Relaxed structures: SrCdBiF

A uniaxial stress strained SrCdBiF along [110]. Positive strain is tensile. Indices refer to the conventional cell of the ordered crystal (P4/nmm). The atoms and the rest of the lattice relaxed, so that the only stress is the imposed one.

SrCdBiF (P4/nmm), relaxed in HSE06:
{"group": "P4/nmm", "origin": 2, "cell": {"a": 4.531, "c": 9.691}, "sites": [["Bi", "2c", 0.25, 0.25, 0.2008], ["Cd", "2a", 0.25, 0.75, 0], ["F", "2b", 0.25, 0.75, 0.5], ["Sr", "2c", 0.25, 0.25, 0.6252]]}

SrCdBiF (P4/nmm), relaxed in PBEsol:
{"group": "P4/nmm", "origin": 2, "cell": {"a": 4.488, "c": 9.457}, "sites": [["Bi", "2c", 0.25, 0.25, 0.2055], ["Cd", "2a", 0.25, 0.75, 0], ["F", "2b", 0.25, 0.75, 0.5], ["Sr", "2c", 0.25, 0.25, 0.6266]]}

SrCdBiF (P4/nmm), relaxed in r2SCAN:
{"group": "P4/nmm", "origin": 2, "cell": {"a": 4.529, "c": 9.604}, "sites": [["Bi", "2c", 0.25, 0.25, 0.2033], ["Cd", "2a", 0.25, 0.75, 0], ["F", "2b", 0.25, 0.75, 0.5], ["Sr", "2c", 0.25, 0.25, 0.6249]]}

SrCdBiF (P4/nmm), relaxed in r2SCAN+D3(BJ)-ATM:
{"group": "P4/nmm", "origin": 2, "cell": {"a": 4.509, "c": 9.525}, "sites": [["Bi", "2c", 0.25, 0.25, 0.2046], ["Cd", "2a", 0.25, 0.75, 0], ["F", "2b", 0.25, 0.75, 0.5], ["Sr", "2c", 0.25, 0.25, 0.6257]]}

SrCdBiF (P4/nmm), -2% uniaxial strain along [110], relaxed in HSE06:
{"group": "Cmme", "cell": {"a": 6.279, "b": 6.468, "c": 9.751}, "sites": [["Bi", "4g", 0, 0.25, 0.2004], ["Cd", "4a", 0.25, 0, 0], ["F", "4b", 0.25, 0, 0.5], ["Sr", "4g", 0, 0.25, 0.6258]]}

SrCdBiF (P4/nmm), -2% uniaxial strain along [110], relaxed in PBEsol:
{"group": "Cmme", "cell": {"a": 6.219, "b": 6.405, "c": 9.525}, "sites": [["Bi", "4g", 0, 0.25, 0.205], ["Cd", "4a", 0.25, 0, 0], ["F", "4b", 0.25, 0, 0.5], ["Sr", "4g", 0, 0.25, 0.6271]]}

SrCdBiF (P4/nmm), -2% uniaxial strain along [110], relaxed in r2SCAN:
{"group": "Cmme", "cell": {"a": 6.276, "b": 6.468, "c": 9.664}, "sites": [["Bi", "4g", 0, 0.25, 0.2029], ["Cd", "4a", 0.25, 0, 0], ["F", "4b", 0.25, 0, 0.5], ["Sr", "4g", 0, 0.25, 0.6254]]}

SrCdBiF (P4/nmm), -2% uniaxial strain along [110], relaxed in r2SCAN+D3(BJ)-ATM:
{"group": "Cmme", "cell": {"a": 6.249, "b": 6.436, "c": 9.588}, "sites": [["Bi", "4g", 0, 0.25, 0.2042], ["Cd", "4a", 0.25, 0, 0], ["F", "4b", 0.25, 0, 0.5], ["Sr", "4g", 0, 0.25, 0.6263]]}

SrCdBiF (P4/nmm), -1% uniaxial strain along [110], relaxed in HSE06:
{"group": "Cmme", "cell": {"a": 6.343, "b": 6.437, "c": 9.721}, "sites": [["Bi", "4g", 0, 0.25, 0.2006], ["Cd", "4a", 0.25, 0, 0], ["F", "4b", 0.25, 0, 0.5], ["Sr", "4g", 0, 0.25, 0.6256]]}

SrCdBiF (P4/nmm), -1% uniaxial strain along [110], relaxed in PBEsol:
{"group": "Cmme", "cell": {"a": 6.283, "b": 6.375, "c": 9.492}, "sites": [["Bi", "4g", 0, 0.25, 0.2053], ["Cd", "4a", 0.25, 0, 0], ["F", "4b", 0.25, 0, 0.5], ["Sr", "4g", 0, 0.25, 0.6269]]}

SrCdBiF (P4/nmm), -1% uniaxial strain along [110], relaxed in r2SCAN:
{"group": "Cmme", "cell": {"a": 6.34, "b": 6.436, "c": 9.633}, "sites": [["Bi", "4g", 0, 0.25, 0.2031], ["Cd", "4a", 0.25, 0, 0], ["F", "4b", 0.25, 0, 0.5], ["Sr", "4g", 0, 0.25, 0.6252]]}

SrCdBiF (P4/nmm), -1% uniaxial strain along [110], relaxed in r2SCAN+D3(BJ)-ATM:
{"group": "Cmme", "cell": {"a": 6.313, "b": 6.406, "c": 9.556}, "sites": [["Bi", "4g", 0, 0.25, 0.2044], ["Cd", "4a", 0.25, 0, 0], ["F", "4b", 0.25, 0, 0.5], ["Sr", "4g", 0, 0.25, 0.6261]]}

SrCdBiF (P4/nmm), +1% uniaxial strain along [110], relaxed in HSE06:
{"group": "Cmme", "cell": {"a": 6.378, "b": 6.471, "c": 9.664}, "sites": [["Bi", "4g", 0, 0.25, 0.7991], ["Cd", "4a", 0.25, 0, 0], ["F", "4b", 0.25, 0, 0.5], ["Sr", "4g", 0, 0.25, 0.3752]]}

SrCdBiF (P4/nmm), +1% uniaxial strain along [110], relaxed in PBEsol:
{"group": "Cmme", "cell": {"a": 6.319, "b": 6.41, "c": 9.429}, "sites": [["Bi", "4g", 0, 0.25, 0.7944], ["Cd", "4a", 0.25, 0, 0], ["F", "4b", 0.25, 0, 0.5], ["Sr", "4g", 0, 0.25, 0.3738]]}

SrCdBiF (P4/nmm), +1% uniaxial strain along [110], relaxed in r2SCAN:
{"group": "Cmme", "cell": {"a": 6.375, "b": 6.468, "c": 9.577}, "sites": [["Bi", "4g", 0, 0.25, 0.7966], ["Cd", "4a", 0.25, 0, 0], ["F", "4b", 0.25, 0, 0.5], ["Sr", "4g", 0, 0.25, 0.3756]]}

SrCdBiF (P4/nmm), +1% uniaxial strain along [110], relaxed in r2SCAN+D3(BJ)-ATM:
{"group": "Cmme", "cell": {"a": 6.348, "b": 6.44, "c": 9.498}, "sites": [["Bi", "4g", 0, 0.25, 0.7953], ["Cd", "4a", 0.25, 0, 0], ["F", "4b", 0.25, 0, 0.5], ["Sr", "4g", 0, 0.25, 0.3747]]}

SrCdBiF (P4/nmm), +2% uniaxial strain along [110], relaxed in HSE06:
{"group": "Cmme", "cell": {"a": 6.352, "b": 6.536, "c": 9.635}, "sites": [["Bi", "4g", 0, 0.25, 0.799], ["Cd", "4a", 0.25, 0, 0], ["F", "4b", 0.25, 0, 0.5], ["Sr", "4g", 0, 0.25, 0.3757]]}

SrCdBiF (P4/nmm), +2% uniaxial strain along [110], relaxed in PBEsol:
{"group": "Cmme", "cell": {"a": 6.292, "b": 6.473, "c": 9.4}, "sites": [["Bi", "4g", 0, 0.25, 0.7943], ["Cd", "4a", 0.25, 0, 0], ["F", "4b", 0.25, 0, 0.5], ["Sr", "4g", 0, 0.25, 0.3743]]}

SrCdBiF (P4/nmm), +2% uniaxial strain along [110], relaxed in r2SCAN:
{"group": "Cmme", "cell": {"a": 6.346, "b": 6.533, "c": 9.551}, "sites": [["Bi", "4g", 0, 0.25, 0.7965], ["Cd", "4a", 0.25, 0, 0], ["F", "4b", 0.25, 0, 0.5], ["Sr", "4g", 0, 0.25, 0.3761]]}

SrCdBiF (P4/nmm), +2% uniaxial strain along [110], relaxed in r2SCAN+D3(BJ)-ATM:
{"group": "Cmme", "cell": {"a": 6.321, "b": 6.504, "c": 9.468}, "sites": [["Bi", "4g", 0, 0.25, 0.7952], ["Cd", "4a", 0.25, 0, 0], ["F", "4b", 0.25, 0, 0.5], ["Sr", "4g", 0, 0.25, 0.3752]]}

SrCdBiF (P4/nmm), +2% uniaxial strain along [110], other dimensions held, relaxed in HSE06:
{"group": "Cmme", "cell": {"a": 6.407, "b": 6.536, "c": 9.691}, "sites": [["Bi", "4g", 0, 0.25, 0.8001], ["Cd", "4a", 0.25, 0, 0], ["F", "4b", 0.25, 0, 0.5], ["Sr", "4g", 0, 0.25, 0.3764]]}

SrCdBiF (P4/nmm), +2% uniaxial strain along [110], other dimensions held, relaxed in PBEsol:
{"group": "Cmme", "cell": {"a": 6.346, "b": 6.473, "c": 9.459}, "sites": [["Bi", "4g", 0, 0.25, 0.7954], ["Cd", "4a", 0.25, 0, 0], ["F", "4b", 0.25, 0, 0.5], ["Sr", "4g", 0, 0.25, 0.3751]]}

SrCdBiF (P4/nmm), +2% uniaxial strain along [110], other dimensions held, relaxed in r2SCAN:
{"group": "Cmme", "cell": {"a": 6.404, "b": 6.533, "c": 9.603}, "sites": [["Bi", "4g", 0, 0.25, 0.7975], ["Cd", "4a", 0.25, 0, 0], ["F", "4b", 0.25, 0, 0.5], ["Sr", "4g", 0, 0.25, 0.3769]]}

SrCdBiF (P4/nmm), +2% uniaxial strain along [110], other dimensions held, relaxed in r2SCAN+D3(BJ)-ATM:
{"group": "Cmme", "cell": {"a": 6.376, "b": 6.504, "c": 9.526}, "sites": [["Bi", "4g", 0, 0.25, 0.7962], ["Cd", "4a", 0.25, 0, 0], ["F", "4b", 0.25, 0, 0.5], ["Sr", "4g", 0, 0.25, 0.376]]}
